Relaxed structures: LiBa4Ta3O12

One point defect at a time was put into LiBa4Ta3O12: Ba vacancy; Ta vacancy; Li-on-Ta antisite. The perfect cell has 40 atoms. Its lattice was held, and the atoms relaxed.

LiBa4Ta3O12 (Im-3m), relaxed in r2SCAN:
{"group": "Im-3m", "cell": {"a": 8.217}, "sites": [["Ba", "8c", 0.25, 0.25, 0.25], ["Li", "2a", 0, 0, 0], ["O", "12d", 0, 0.25, 0.5], ["O", "12e", 0, 0, 0.2675], ["Ta", "6b", 0, 0, 0.5]]}

LiBa4Ta3O12 (Im-3m), relaxed in r2SCAN+D3(BJ)-ATM:
{"group": "Im-3m", "cell": {"a": 8.197}, "sites": [["Ba", "8c", 0.25, 0.25, 0.25], ["Li", "2a", 0, 0, 0], ["O", "12d", 0, 0.25, 0.5], ["O", "12e", 0, 0, 0.267], ["Ta", "6b", 0, 0, 0.5]]}

A neutral Ba vacancy in LiBa4Ta3O12 (Im-3m), 40-atom cell, spin-polarized, relaxed in r2SCAN:
{"group": "R-3m", "cell": {"a": 11.62, "c": 14.232}, "sites": [["Ba", "3a", 0, 0, 0], ["Ba", "9d", 0, 0.5, 0.5], ["Ba", "9e", 0, 0.5, 0], ["Li", "6c", 0, 0, 0.2604], ["O", "18f", 0, 0.2512, 0], ["O", "18g", 0, 0.2519, 0.5], ["O", "18h", 0.0897, 0.1794, 0.1588], ["O", "18h", 0.0918, 0.1836, 0.6685], ["Ta", "18h", 0.0063, 0.5032, 0.2496]]}

A neutral Ba vacancy in LiBa4Ta3O12 (Im-3m), 40-atom cell, spin-polarized, relaxed in PBEsol:
{"group": "R-3m", "cell": {"a": 11.552, "c": 14.148}, "sites": [["Ba", "3a", 0, 0, 0], ["Ba", "9d", 0, 0.5, 0.5], ["Ba", "9e", 0, 0.5, 0], ["Li", "6c", 0, 0, 0.2566], ["O", "18f", 0, 0.2508, 0], ["O", "18g", 0, 0.252, 0.5], ["O", "18h", 0.0889, 0.1777, 0.159], ["O", "18h", 0.0917, 0.1834, 0.6698], ["Ta", "18h", 0.0059, 0.5029, 0.2498]]}

A neutral Ba vacancy in LiBa4Ta3O12 (Im-3m), 40-atom cell, spin-polarized, relaxed in r2SCAN+D3(BJ)-ATM:
{"group": "R-3m", "cell": {"a": 11.592, "c": 14.197}, "sites": [["Ba", "3a", 0, 0, 0], ["Ba", "9d", 0, 0.5, 0.5], ["Ba", "9e", 0, 0.5, 0], ["Li", "6c", 0, 0, 0.26], ["O", "18f", 0, 0.2512, 0], ["O", "18g", 0, 0.2517, 0.5], ["O", "18h", 0.0895, 0.1791, 0.1589], ["O", "18h", 0.0916, 0.1831, 0.6688], ["Ta", "18h", 0.0064, 0.5032, 0.2497]]}

A neutral Ta vacancy in LiBa4Ta3O12 (Im-3m), 40-atom cell, spin-polarized, relaxed in r2SCAN:
{"group": "P4/mmm", "cell": {"a": 8.217, "c": 8.217}, "sites": [["Ba", "8r", 0.2416, 0.2416, 0.2552], ["Li", "1a", 0, 0, 0], ["Li", "1d", 0.5, 0.5, 0.5], ["O", "2g", 0, 0, 0.2521], ["O", "2h", 0.5, 0.5, 0.2321], ["O", "4i", 0, 0.5, 0.2477], ["O", "4l", 0, 0.2651, 0], ["O", "4m", 0, 0.2651, 0.5], ["O", "4n", 0.2494, 0.5, 0], ["O", "4o", 0.2374, 0.5, 0.5], ["Ta", "1c", 0.5, 0.5, 0], ["Ta", "2e", 0, 0.5, 0.5], ["Ta", "2f", 0, 0.5, 0]]}

A neutral Ta vacancy in LiBa4Ta3O12 (Im-3m), 40-atom cell, spin-polarized, relaxed in PBEsol:
{"group": "P4/mmm", "cell": {"a": 8.168, "c": 8.168}, "sites": [["Ba", "8r", 0.2411, 0.2411, 0.2575], ["Li", "1a", 0, 0, 0], ["Li", "1d", 0.5, 0.5, 0.5], ["O", "2g", 0, 0, 0.2499], ["O", "2h", 0.5, 0.5, 0.2339], ["O", "4i", 0, 0.5, 0.2475], ["O", "4l", 0, 0.2632, 0], ["O", "4m", 0, 0.2631, 0.5], ["O", "4n", 0.2491, 0.5, 0], ["O", "4o", 0.2383, 0.5, 0.5], ["Ta", "1c", 0.5, 0.5, 0], ["Ta", "2e", 0, 0.5, 0.5], ["Ta", "2f", 0, 0.5, 0]]}

A neutral Ta vacancy in LiBa4Ta3O12 (Im-3m), 40-atom cell, spin-polarized, relaxed in r2SCAN+D3(BJ)-ATM:
{"group": "P4/mmm", "cell": {"a": 8.197, "c": 8.197}, "sites": [["Ba", "8r", 0.2417, 0.2417, 0.2554], ["Li", "1a", 0, 0, 0], ["Li", "1d", 0.5, 0.5, 0.5], ["O", "2g", 0, 0, 0.2523], ["O", "2h", 0.5, 0.5, 0.2326], ["O", "4i", 0, 0.5, 0.2478], ["O", "4l", 0, 0.2646, 0], ["O", "4m", 0, 0.2645, 0.5], ["O", "4n", 0.2493, 0.5, 0], ["O", "4o", 0.2378, 0.5, 0.5], ["Ta", "1c", 0.5, 0.5, 0], ["Ta", "2e", 0, 0.5, 0.5], ["Ta", "2f", 0, 0.5, 0]]}

A neutral Li-on-Ta antisite in LiBa4Ta3O12 (Im-3m), 40-atom cell, spin-polarized, relaxed in r2SCAN:
{"group": "P4/mmm", "cell": {"a": 8.217, "c": 8.217}, "sites": [["Ba", "8r", 0.2439, 0.2439, 0.2545], ["Li", "1a", 0, 0, 0], ["Li", "1b", 0, 0, 0.5], ["Li", "1d", 0.5, 0.5, 0.5], ["O", "2g", 0, 0, 0.2505], ["O", "2h", 0.5, 0.5, 0.2324], ["O", "4i", 0, 0.5, 0.2478], ["O", "4l", 0, 0.2654, 0], ["O", "4m", 0, 0.2609, 0.5], ["O", "4n", 0.2495, 0.5, 0], ["O", "4o", 0.2364, 0.5, 0.5], ["Ta", "1c", 0.5, 0.5, 0], ["Ta", "2e", 0, 0.5, 0.5], ["Ta", "2f", 0, 0.5, 0]]}

A neutral Li-on-Ta antisite in LiBa4Ta3O12 (Im-3m), 40-atom cell, spin-polarized, relaxed in PBEsol:
{"group": "P4/mmm", "cell": {"a": 8.168, "c": 8.168}, "sites": [["Ba", "8r", 0.2437, 0.2437, 0.2576], ["Li", "1a", 0, 0, 0], ["Li", "1b", 0, 0, 0.5], ["Li", "1d", 0.5, 0.5, 0.5], ["O", "2g", 0, 0, 0.2493], ["O", "2h", 0.5, 0.5, 0.2343], ["O", "4i", 0, 0.5, 0.2477], ["O", "4l", 0, 0.2643, 0], ["O", "4m", 0, 0.2598, 0.5], ["O", "4n", 0.2493, 0.5, 0], ["O", "4o", 0.2373, 0.5, 0.5], ["Ta", "1c", 0.5, 0.5, 0], ["Ta", "2e", 0, 0.5, 0.5], ["Ta", "2f", 0, 0.5, 0]]}

A neutral Li-on-Ta antisite in LiBa4Ta3O12 (Im-3m), 40-atom cell, spin-polarized, relaxed in r2SCAN+D3(BJ)-ATM:
{"group": "P4/mmm", "cell": {"a": 8.197, "c": 8.197}, "sites": [["Ba", "8r", 0.244, 0.244, 0.2548], ["Li", "1a", 0, 0, 0], ["Li", "1b", 0, 0, 0.5], ["Li", "1d", 0.5, 0.5, 0.5], ["O", "2g", 0, 0, 0.2504], ["O", "2h", 0.5, 0.5, 0.2329], ["O", "4i", 0, 0.5, 0.2479], ["O", "4l", 0, 0.2649, 0], ["O", "4m", 0, 0.2603, 0.5], ["O", "4n", 0.2495, 0.5, 0], ["O", "4o", 0.2368, 0.5, 0.5], ["Ta", "1c", 0.5, 0.5, 0], ["Ta", "2e", 0, 0.5, 0.5], ["Ta", "2f", 0, 0.5, 0]]}
